Relaxed structures: WSTe

In WSTe, one S atom in 12 was replaced by Cl or As. All runs used one cell of 36 atoms, in which the atoms and the lattice relaxed.

Cl substituting for S in WSTe (R3m), 1 in 12, relaxed in PBE+D3(BJ):
36
Lattice="-4.9808 -4.7954 6.4773 -4.9808 4.7954 -6.4773 4.9808 -6.7023 -6.4689" pbc="T T T"
S -1.666 -2.875 -8.119
S -3.321 -0.012 -8.108
W -0.047 -3.858 -6.62
W -3.321 -3.819 -6.63
W -1.638 -0.966 -6.631
W -3.321 1.924 -6.647
Te -3.321 -5.743 -4.703
Te -0.007 -5.747 -4.686
Te 3.328 -5.747 -4.686
Te -4.981 -2.873 -4.683
Te -1.661 -2.873 -4.683
Te 1.66 -2.867 -4.74
Te -3.321 0.006 -4.716
Te -4.979 2.882 -4.717
Cl -3.321 -7.663 -1.69
S -4.983 0.954 -1.656
S -1.658 0.954 -1.656
S 0.006 -7.671 -1.642
S -4.982 -4.786 -1.649
S -1.659 -4.786 -1.649
S -6.639 -1.918 -1.649
S -3.321 -1.909 -1.636
S -0.002 -1.918 -1.649
S -8.301 0.963 -1.648
W -0.022 -5.762 -0.154
W -4.984 -2.883 -0.16
W -1.657 -2.883 -0.16
W -6.635 0.004 -0.171
W -3.321 0.023 -0.161
W -1.613 -8.653 -0.142
W -3.321 -5.688 -0.143
Te -4.981 -4.784 1.795
Te -1.66 -4.784 1.795
Te -6.643 -1.914 1.76
Te -3.321 -1.914 1.769
W -4.987 -4.791 6.307

As substituting for S in WSTe (R3m), 1 in 12, relaxed in PBE+D3(BJ):
36
Lattice="-5.0172 -4.827 6.3589 -5.0172 4.827 -6.3589 5.0172 -6.7552 -6.3569" pbc="T T T"
S -1.683 -2.893 -7.983
S -3.345 0.016 -7.976
W -0.026 -3.877 -6.531
W -3.345 -3.85 -6.516
W -1.676 -0.959 -6.523
W -3.345 1.939 -6.5
Te 1.672 -2.892 -4.66
Te -3.345 -5.778 -4.587
Te 0.003 -5.792 -4.592
Te 3.342 -5.792 -4.592
Te -5.016 -2.889 -4.601
Te -1.673 -2.889 -4.601
Te -3.345 -0.005 -4.599
Te -5.025 2.89 -4.584
As -3.345 -7.727 -1.8
S 0.01 -7.72 -1.624
S -5.025 -4.815 -1.63
S -1.664 -4.815 -1.63
S -6.699 -1.928 -1.617
S -3.345 -1.933 -1.618
S 0.009 -1.928 -1.617
S -5.029 0.946 -1.616
S -1.66 0.946 -1.616
S -8.362 0.962 -1.608
W -1.647 -8.704 -0.172
W -3.345 -5.761 -0.179
W 0.004 -5.786 -0.164
W -5.024 -2.894 -0.161
W -1.665 -2.894 -0.161
W -3.345 -0.006 -0.158
W -6.694 -0.009 -0.14
Te -5.019 -4.824 1.753
Te -1.67 -4.824 1.753
Te -6.682 -1.937 1.775
Te -3.345 -1.932 1.753
W -5.012 -4.836 6.219
